Relaxed structures: Cs2AgSbCl6

One point defect at a time was put into Cs2AgSbCl6: Cl vacancy; Ag-on-Cs antisite. The perfect cell has 30 atoms. Its lattice was held, and the atoms relaxed.

A neutral Ag-on-Cs antisite in Cs2AgSbCl6 (Fm-3m), 30-atom cell, relaxed in PBEsol (VASP):
30
Lattice="5.2831 0 5.2831 5.2831 0 -5.2831 0 15.8493 -5.2831" pbc="T T T"
Cl 4.666 10.122 -7.986
Cl 7.797 10.374 -5.528
Cl 5.31 13.178 -5.416
Sb 5.069 10.472 -5.254
Cl 2.601 15.718 -5.25
Sb 5.271 0.012 -5.221
Cl 5.45 2.665 -5.248
Ag 5.256 15.823 -5.232
Ag 5.387 5.329 -5.14
Cl 4.945 7.932 -5.113
Cl 2.526 10.791 -4.957
Ag 8.743 8.348 -4.047
Cl 5.292 10.687 -2.701
Cl 5.284 0.066 -2.6
Cs 2.605 2.529 -2.617
Cs 7.896 2.673 -2.57
Cs 2.606 7.841 -2.623
Cs 7.849 13.175 -2.615
Cl 5.258 15.788 -2.588
Cl 5.045 5.09 -2.496
Cs 2.652 13.317 -2.549
Cl 5.767 7.875 -0.213
Cl 7.899 0.12 0.047
Cl 7.879 4.984 0.019
Ag 5.208 10.539 -0.04
Sb 5.366 5.294 0.109
Cl 5.122 13.204 0.128
Cl 5.045 2.647 0.153
Cl 2.67 6.082 0.574
Cl 5.572 5.26 2.785
